Relaxed structures: TiPt2S5Se

The amount of In in TiPt2S5Se was varied, by putting it in place of one Pt atom (site 2 of 2) in cells of 63, 36 and 18 atoms. In each cell the atoms and the lattice relaxed.

TiPt2S5Se (P3m1), relaxed in rVV10:
{"group": "P3m1", "cell": {"a": 3.589, "c": 16.146}, "sites": [["Pt", "1b", "1/3", "2/3", 0.6737], ["Pt", "1b", "1/3", "2/3", 0.9901], ["S", "1a", 0, 0, 0.5953], ["S", "1a", 0, 0, 0.9122], ["S", "1c", "2/3", "1/3", 0.0685], ["S", "1c", "2/3", "1/3", 0.4232], ["S", "1c", "2/3", "1/3", 0.7514], ["Se", "1a", 0, 0, 0.2433], ["Ti", "1b", "1/3", "2/3", 0.3423]]}

TiPt2S5Se (P3m1), relaxed in r2SCAN+D3(BJ)-ATM:
{"group": "P3m1", "cell": {"a": 3.528, "c": 16.497}, "sites": [["Pt", "1b", "1/3", "2/3", 0.6718], ["Pt", "1b", "1/3", "2/3", 0.9913], ["S", "1a", 0, 0, 0.5966], ["S", "1a", 0, 0, 0.9164], ["S", "1c", "2/3", "1/3", 0.0666], ["S", "1c", "2/3", "1/3", 0.4214], ["S", "1c", "2/3", "1/3", 0.7467], ["Se", "1a", 0, 0, 0.2471], ["Ti", "1b", "1/3", "2/3", 0.342]]}

In substituting for Pt (site 2 of 2) in TiPt2S5Se (P3m1), 7.14% In, relaxed in r2SCAN+D3(BJ):
{"group": "P3", "cell": {"a": 9.356, "c": 16.152}, "sites": [["In", "1a", 0, 0, 0.6707], ["Pt", "1a", 0, 0, 0.9888], ["Pt", "3d", 0.1431, 0.7149, 0.9897], ["Pt", "3d", 0.1433, 0.7127, 0.6776], ["Pt", "3d", 0.4287, 0.1432, 0.9888], ["Pt", "3d", 0.4305, 0.1437, 0.6772], ["S", "1b", "1/3", "2/3", 0.0663], ["S", "1b", "1/3", "2/3", 0.4206], ["S", "1b", "1/3", "2/3", 0.7542], ["S", "1c", "2/3", "1/3", 0.5996], ["S", "1c", "2/3", "1/3", 0.9127], ["S", "3d", 0.0458, 0.2369, 0.066], ["S", "3d", 0.0476, 0.2384, 0.4206], ["S", "3d", 0.0506, 0.2529, 0.7572], ["S", "3d", 0.0956, 0.4755, 0.6003], ["S", "3d", 0.0957, 0.4779, 0.914], ["S", "3d", 0.2379, 0.1908, 0.913], ["S", "3d", 0.2604, 0.2086, 0.5938], ["S", "3d", 0.4762, 0.3809, 0.0656], ["S", "3d", 0.4763, 0.381, 0.7534], ["S", "3d", 0.4771, 0.3817, 0.4194], ["Se", "1c", "2/3", "1/3", 0.2423], ["Se", "3d", 0.0956, 0.4761, 0.2427], ["Se", "3d", 0.2374, 0.1904, 0.2429], ["Ti", "1a", 0, 0, 0.3405], ["Ti", "3d", 0.1425, 0.7137, 0.3397], ["Ti", "3d", 0.4287, 0.1433, 0.3394]]}

In substituting for Pt (site 2 of 2) in TiPt2S5Se (P3m1), 7.14% In, relaxed in rVV10:
{"group": "P3", "cell": {"a": 9.529, "c": 16.095}, "sites": [["In", "1a", 0, 0, 0.67], ["Pt", "1a", 0, 0, 0.9902], ["Pt", "3d", 0.1431, 0.7149, 0.9911], ["Pt", "3d", 0.1434, 0.7128, 0.6766], ["Pt", "3d", 0.4287, 0.1431, 0.9902], ["Pt", "3d", 0.4305, 0.1437, 0.6763], ["S", "1b", "1/3", "2/3", 0.0691], ["S", "1b", "1/3", "2/3", 0.4209], ["S", "1b", "1/3", "2/3", 0.7551], ["S", "1c", "2/3", "1/3", 0.5971], ["S", "1c", "2/3", "1/3", 0.9123], ["S", "3d", 0.0458, 0.2369, 0.069], ["S", "3d", 0.0477, 0.2385, 0.4209], ["S", "3d", 0.0507, 0.2531, 0.758], ["S", "3d", 0.0956, 0.4778, 0.9134], ["S", "3d", 0.0956, 0.4755, 0.5977], ["S", "3d", 0.2378, 0.1907, 0.9125], ["S", "3d", 0.2602, 0.2083, 0.5915], ["S", "3d", 0.4761, 0.3809, 0.7543], ["S", "3d", 0.4762, 0.381, 0.0686], ["S", "3d", 0.4771, 0.3818, 0.4196], ["Se", "1c", "2/3", "1/3", 0.2404], ["Se", "3d", 0.0956, 0.476, 0.2408], ["Se", "3d", 0.2373, 0.1903, 0.2411], ["Ti", "1a", 0, 0, 0.3412], ["Ti", "3d", 0.1426, 0.7135, 0.3398], ["Ti", "3d", 0.4287, 0.1436, 0.3397]]}

In substituting for Pt (site 2 of 2) in TiPt2S5Se (P3m1), 7.14% In, relaxed in r2SCAN+D3(BJ)-ATM:
{"group": "P3", "cell": {"a": 9.36, "c": 16.378}, "sites": [["In", "1c", "2/3", "1/3", 0.329], ["Pt", "1c", "2/3", "1/3", 0.0108], ["Pt", "3d", 0.0954, 0.6189, 0.0107], ["Pt", "3d", 0.0972, 0.6202, 0.3238], ["Pt", "3d", 0.236, 0.0461, 0.3234], ["Pt", "3d", 0.2384, 0.0482, 0.0099], ["S", "1a", 0, 0, 0.2477], ["S", "1a", 0, 0, 0.5801], ["S", "1a", 0, 0, 0.9343], ["S", "1b", "1/3", "2/3", 0.086], ["S", "1b", "1/3", "2/3", 0.4004], ["S", "3d", 0.0466, 0.8089, 0.3996], ["S", "3d", 0.0488, 0.8111, 0.0848], ["S", "3d", 0.1429, 0.4287, 0.2485], ["S", "3d", 0.1429, 0.4287, 0.9349], ["S", "3d", 0.1436, 0.4287, 0.5811], ["S", "3d", 0.4129, 0.2825, 0.2444], ["S", "3d", 0.4283, 0.2857, 0.5801], ["S", "3d", 0.4297, 0.2874, 0.9346], ["S", "3d", 0.4584, 0.0733, 0.4059], ["S", "3d", 0.4758, 0.0953, 0.0857], ["Se", "1b", "1/3", "2/3", 0.7561], ["Se", "3d", 0.0472, 0.8094, 0.7558], ["Se", "3d", 0.4763, 0.0959, 0.7555], ["Ti", "1c", "2/3", "1/3", 0.6591], ["Ti", "3d", 0.0954, 0.6188, 0.6601], ["Ti", "3d", 0.2379, 0.0471, 0.6598]]}

In substituting for Pt (site 2 of 2) in TiPt2S5Se (P3m1), 12.5% In, relaxed in r2SCAN+D3(BJ):
{"group": "P3m1", "cell": {"a": 7.098, "c": 15.974}, "sites": [["In", "1a", 0, 0, 0.6734], ["Pt", "1a", 0, 0, 0.9863], ["Pt", "3d", 0.5001, 0.0001, 0.681], ["Pt", "3d", 0.5003, 0.0006, 0.9869], ["S", "1b", "1/3", "2/3", 0.604], ["S", "1b", "1/3", "2/3", 0.911], ["S", "1c", "2/3", "1/3", 0.0651], ["S", "1c", "2/3", "1/3", 0.4182], ["S", "1c", "2/3", "1/3", 0.7561], ["S", "3d", 0.1666, 0.3332, 0.0636], ["S", "3d", 0.1668, 0.3337, 0.4207], ["S", "3d", 0.1759, 0.3518, 0.7619], ["S", "3d", 0.3339, 0.167, 0.9106], ["S", "3d", 0.3599, 0.1799, 0.5961], ["Se", "1b", "1/3", "2/3", 0.2412], ["Se", "3d", 0.3324, 0.1662, 0.2417], ["Ti", "1a", 0, 0, 0.3397], ["Ti", "3d", 0.5001, 0.0002, 0.3391]]}

In substituting for Pt (site 2 of 2) in TiPt2S5Se (P3m1), 12.5% In, relaxed in rVV10:
{"group": "P3m1", "cell": {"a": 7.226, "c": 15.998}, "sites": [["In", "1a", 0, 0, 0.6716], ["Pt", "1a", 0, 0, 0.9889], ["Pt", "3d", 0.5, 0.0001, 0.6787], ["Pt", "3d", 0.5003, 0.0007, 0.9896], ["S", "1b", "1/3", "2/3", 0.6004], ["S", "1b", "1/3", "2/3", 0.9119], ["S", "1c", "2/3", "1/3", 0.0691], ["S", "1c", "2/3", "1/3", 0.418], ["S", "1c", "2/3", "1/3", 0.7555], ["S", "3d", 0.1666, 0.3332, 0.0674], ["S", "3d", 0.1668, 0.3337, 0.4207], ["S", "3d", 0.176, 0.352, 0.7611], ["S", "3d", 0.334, 0.167, 0.9116], ["S", "3d", 0.3594, 0.1797, 0.5927], ["Se", "1b", "1/3", "2/3", 0.2397], ["Se", "3d", 0.3324, 0.1662, 0.2403], ["Ti", "1a", 0, 0, 0.3399], ["Ti", "3d", 0.5, 0, 0.3396]]}

In substituting for Pt (site 2 of 2) in TiPt2S5Se (P3m1), 12.5% In, relaxed in r2SCAN+D3(BJ)-ATM:
{"group": "P3m1", "cell": {"a": 7.103, "c": 16.177}, "sites": [["In", "1a", 0, 0, 0.6741], ["Pt", "1a", 0, 0, 0.9849], ["Pt", "3d", 0.5001, 0.0002, 0.6818], ["Pt", "3d", 0.5003, 0.0005, 0.9854], ["S", "1b", "1/3", "2/3", 0.6057], ["S", "1b", "1/3", "2/3", 0.9104], ["S", "1c", "2/3", "1/3", 0.0628], ["S", "1c", "2/3", "1/3", 0.4183], ["S", "1c", "2/3", "1/3", 0.7558], ["S", "3d", 0.1666, 0.3332, 0.0613], ["S", "3d", 0.1668, 0.3336, 0.4203], ["S", "3d", 0.1759, 0.3519, 0.7617], ["S", "3d", 0.3339, 0.167, 0.9102], ["S", "3d", 0.36, 0.18, 0.5977], ["Se", "1b", "1/3", "2/3", 0.2429], ["Se", "3d", 0.3326, 0.1663, 0.2433], ["Ti", "1a", 0, 0, 0.3403], ["Ti", "3d", 0.5001, 0.0003, 0.3399]]}

In substituting for Pt (site 2 of 2) in TiPt2S5Se (P3m1), 25% In, relaxed in r2SCAN+D3(BJ):
18
Lattice="3.5475 0 0 -1.7738 3.0722 0 0 0 32.442" pbc="T T T"
S 1.774 1.024 0.984
Se 0 0 3.808
Ti 0 2.048 5.377
S 1.774 1.024 6.657
S 0 0 9.529
In 0 2.048 11.066
S 1.774 1.024 12.642
S 0 0 14.954
Pt 0 2.048 16.173
S 1.774 1.024 17.406
Se 0 0 20.227
Ti 0 2.048 21.782
S 1.774 1.024 23.081
S 0 0 25.887
Pt 0 2.048 27.117
S 1.774 1.024 28.337
S 0 0 30.975
Pt 0 2.048 32.198

In substituting for Pt (site 2 of 2) in TiPt2S5Se (P3m1), 25% In, relaxed in rVV10:
18
Lattice="3.6129 0 0 -1.8064 3.1288 0 0 0 32.3675" pbc="T T T"
S 1.806 1.043 1
Se 0 0 3.741
Ti 0 2.086 5.341
S 1.806 1.043 6.612
S 0 0 9.434
In 0 2.086 10.996
S 1.806 1.043 12.602
S 0 0 14.941
Pt 0 2.086 16.189
S 1.806 1.043 17.443
Se 0 0 20.18
Ti 0 2.086 21.765
S 1.806 1.043 23.061
S 0 0 25.817
Pt 0 2.086 27.07
S 1.806 1.043 28.313
S 0 0 30.87
Pt 0 2.086 32.116

In substituting for Pt (site 2 of 2) in TiPt2S5Se (P3m1), 25% In, relaxed in r2SCAN+D3(BJ)-ATM:
18
Lattice="3.5501 0 0 -1.775 3.0745 0 0 0 32.875" pbc="T T T"
S 1.775 1.025 0.995
Se 0 0 3.908
Ti 0 2.05 5.479
S 1.775 1.025 6.761
S 0 0 9.706
In 0 2.05 11.245
S 1.775 1.025 12.822
S 0 0 15.144
Pt 0 2.05 16.362
S 1.775 1.025 17.597
Se 0 0 20.49
Ti 0 2.05 22.048
S 1.775 1.025 23.346
S 0 0 26.223
Pt 0 2.05 27.453
S 1.775 1.025 28.676
S 0 0 31.416
Pt 0 2.05 32.64
